Magnetic moments of EuNi2PbSn3 (Pnma)

The starting structure is that of PrRh2Sn4 (Pnma), with Pr replaced by Eu, the Sn on one of its sites replaced by Pb, and Rh replaced by Ni.

Method
VASP relaxed the atoms and the lattice in PBE+U, with PBE PAW potentials (Ni_pv, Sn_d, Eu, Pb_d), a 520 eV cutoff, Gaussian smearing of 0.1 eV, U = 6 eV on Eu f and 2×6×4 k-points along the computed cell's own vectors. The spins are collinear and spin–orbit coupling is left out, so no moment has an orbital part. An atom's moment is the part within a sphere round it, so the atoms' moments needn't add up to the cell's.

Computing times, on virtual CPUs of a shared server
Method | k-points | Work | Runs | Total CPU time
PBE+U (VASP) | 2×6×4 | 1 cell of 28 atoms, relaxed | 2 | 98 h
A total includes any relaxation, mostly from another method's geometry, and further runs for band edges, spin states, other properties or references, whose cells and meshes can differ.

The PBE+U formation energy is against the pure elements, each relaxed by the same method, and has no fitted corrections. In a test on known compounds, such values lay typically 0.05 eV per atom from measured enthalpies, and over 0.18 in one case of ten. It doesn't show whether the crystal is stable against other compounds.

Results
Property | Method and value
Net spin moment of the 28-atom cell | PBE+U gives 28.25 μB
Formation energy | PBE+U gives −0.270 eV/atom
Volume | PBE+U gives 22.12 Å³ per atom

In PBE+U the state given has parallel spins, and no gap or one of under 0.1 eV. Its spins started with sizes of 1.5 μB on Ni and 7 μB on Eu. The crystal was relaxed from a start with the spin of Eu opposed to those of the 3d metals. No other order was tried, so the true one is left open. The relaxation kept the symmetry of the atoms and their starting spins. Any distortions of under 0.02 Å were then averaged out.

Structure
The crystal is orthorhombic, Pnma (No. 62), with a = 18.823 Å, b = 4.491 Å, c = 7.326 Å. These and the sites are of the conventional cell, and the computed one has 28 atoms.

Element | Site | Position | Spin moment in PBE+U (μB)
Ni | 4c | 0.0341, 1/4, 0.2471 | 0.00
Ni | 4c | 0.2925, 1/4, 0.0050 | −0.02
Sn | 4c | 0.1787, 1/4, 0.3026 | −0.01
Sn | 4c | 0.0279, 1/4, 0.8656 | 0.00
Sn | 4c | 0.0664, 3/4, 0.4879 | 0.00
Eu | 4c | 0.1420, 3/4, 0.0030 | 6.73
Pb | 4c | 0.1951, 1/4, 0.7184 | 0.00